Relaxed structures: ZnMoN2

Biaxial strain was applied to ZnMoN2 in the (0001) plane. Positive strain is tensile. Indices refer to the conventional cell of the ordered crystal (P63/mmc). The atoms and the rest of the lattice relaxed, so that the only stress is the imposed one.

ZnMoN2 (P63/mmc), relaxed in AM05 (VASP):
{"group": "P6_3/mmc", "cell": {"a": 2.887, "c": 10.681}, "sites": [["Mo", "2c", "1/3", "2/3", 0.25], ["N", "4f", "1/3", "2/3", 0.6302], ["Zn", "2a", 0, 0, 0]]}

ZnMoN2 (P63/mmc), relaxed in LDA (SIESTA):
{"group": "P6_3/mmc", "cell": {"a": 2.872, "c": 10.618}, "sites": [["Mo", "2c", "1/3", "2/3", 0.25], ["N", "4f", "1/3", "2/3", 0.6291], ["Zn", "2a", 0, 0, 0]]}

ZnMoN2 (P63/mmc), -0.5% biaxial strain in the (0001) plane, relaxed in r2SCAN (VASP):
{"group": "P6_3/mmc", "cell": {"a": 2.894, "c": 10.744}, "sites": [["Mo", "2c", "1/3", "2/3", 0.25], ["N", "4f", "1/3", "2/3", 0.6295], ["Zn", "2a", 0, 0, 0]]}

ZnMoN2 (P63/mmc), -0.5% biaxial strain in the (0001) plane, relaxed in PBEsol (Quantum ESPRESSO):
{"group": "P6_3/mmc", "cell": {"a": 2.873, "c": 10.707}, "sites": [["Mo", "2c", "1/3", "2/3", 0.25], ["N", "4f", "1/3", "2/3", 0.6301], ["Zn", "2a", 0, 0, 0]]}

ZnMoN2 (P63/mmc), -0.5% biaxial strain in the (0001) plane, relaxed in AM05 (VASP):
{"group": "P6_3/mmc", "cell": {"a": 2.873, "c": 10.712}, "sites": [["Mo", "2c", "1/3", "2/3", 0.25], ["N", "4f", "1/3", "2/3", 0.6302], ["Zn", "2a", 0, 0, 0]]}

ZnMoN2 (P63/mmc), -0.5% biaxial strain in the (0001) plane, relaxed in LDA (SIESTA):
{"group": "P6_3/mmc", "cell": {"a": 2.858, "c": 10.649}, "sites": [["Mo", "2c", "1/3", "2/3", 0.25], ["N", "4f", "1/3", "2/3", 0.6292], ["Zn", "2a", 0, 0, 0]]}

ZnMoN2 (P63/mmc), +0.5% biaxial strain in the (0001) plane, relaxed in r2SCAN (VASP):
{"group": "P6_3/mmc", "cell": {"a": 2.924, "c": 10.689}, "sites": [["Mo", "2c", "1/3", "2/3", 0.25], ["N", "4f", "1/3", "2/3", 0.6294], ["Zn", "2a", 0, 0, 0]]}

ZnMoN2 (P63/mmc), +0.5% biaxial strain in the (0001) plane, relaxed in PBEsol (Quantum ESPRESSO):
{"group": "P6_3/mmc", "cell": {"a": 2.902, "c": 10.646}, "sites": [["Mo", "2c", "1/3", "2/3", 0.25], ["N", "4f", "1/3", "2/3", 0.6299], ["Zn", "2a", 0, 0, 0]]}

ZnMoN2 (P63/mmc), +0.5% biaxial strain in the (0001) plane, relaxed in AM05 (VASP):
{"group": "P6_3/mmc", "cell": {"a": 2.902, "c": 10.651}, "sites": [["Mo", "2c", "1/3", "2/3", 0.25], ["N", "4f", "1/3", "2/3", 0.6301], ["Zn", "2a", 0, 0, 0]]}

ZnMoN2 (P63/mmc), +0.5% biaxial strain in the (0001) plane, relaxed in LDA (SIESTA):
{"group": "P6_3/mmc", "cell": {"a": 2.887, "c": 10.588}, "sites": [["Mo", "2c", "1/3", "2/3", 0.25], ["N", "4f", "1/3", "2/3", 0.629], ["Zn", "2a", 0, 0, 0]]}

ZnMoN2 (P63/mmc), +1% biaxial strain in the (0001) plane, relaxed in r2SCAN (VASP):
{"group": "P6_3/mmc", "cell": {"a": 2.938, "c": 10.663}, "sites": [["Mo", "2c", "1/3", "2/3", 0.25], ["N", "4f", "1/3", "2/3", 0.6293], ["Zn", "2a", 0, 0, 0]]}

ZnMoN2 (P63/mmc), +1% biaxial strain in the (0001) plane, relaxed in PBEsol (Quantum ESPRESSO):
{"group": "P6_3/mmc", "cell": {"a": 2.917, "c": 10.616}, "sites": [["Mo", "2c", "1/3", "2/3", 0.25], ["N", "4f", "1/3", "2/3", 0.6299], ["Zn", "2a", 0, 0, 0]]}

ZnMoN2 (P63/mmc), +1% biaxial strain in the (0001) plane, relaxed in AM05 (VASP):
{"group": "P6_3/mmc", "cell": {"a": 2.916, "c": 10.621}, "sites": [["Mo", "2c", "1/3", "2/3", 0.25], ["N", "4f", "1/3", "2/3", 0.63], ["Zn", "2a", 0, 0, 0]]}

ZnMoN2 (P63/mmc), +1% biaxial strain in the (0001) plane, relaxed in LDA (SIESTA):
{"group": "P6_3/mmc", "cell": {"a": 2.901, "c": 10.558}, "sites": [["Mo", "2c", "1/3", "2/3", 0.25], ["N", "4f", "1/3", "2/3", 0.629], ["Zn", "2a", 0, 0, 0]]}

ZnMoN2 (P63/mmc), +1% biaxial strain in the (0001) plane, other dimensions held, relaxed in r2SCAN (VASP):
{"group": "P6_3/mmc", "cell": {"a": 2.938, "c": 10.716}, "sites": [["Mo", "2c", "1/3", "2/3", 0.25], ["N", "4f", "1/3", "2/3", 0.6297], ["Zn", "2a", 0, 0, 0]]}

ZnMoN2 (P63/mmc), +1% biaxial strain in the (0001) plane, other dimensions held, relaxed in PBEsol (Quantum ESPRESSO):
{"group": "P6_3/mmc", "cell": {"a": 2.917, "c": 10.676}, "sites": [["Mo", "2c", "1/3", "2/3", 0.25], ["N", "4f", "1/3", "2/3", 0.6303], ["Zn", "2a", 0, 0, 0]]}

ZnMoN2 (P63/mmc), +1% biaxial strain in the (0001) plane, other dimensions held, relaxed in AM05 (VASP):
{"group": "P6_3/mmc", "cell": {"a": 2.916, "c": 10.681}, "sites": [["Mo", "2c", "1/3", "2/3", 0.25], ["N", "4f", "1/3", "2/3", 0.6304], ["Zn", "2a", 0, 0, 0]]}

ZnMoN2 (P63/mmc), +1% biaxial strain in the (0001) plane, other dimensions held, relaxed in LDA (SIESTA):
{"group": "P6_3/mmc", "cell": {"a": 2.901, "c": 10.618}, "sites": [["Mo", "2c", "1/3", "2/3", 0.25], ["N", "4f", "1/3", "2/3", 0.6294], ["Zn", "2a", 0, 0, 0]]}
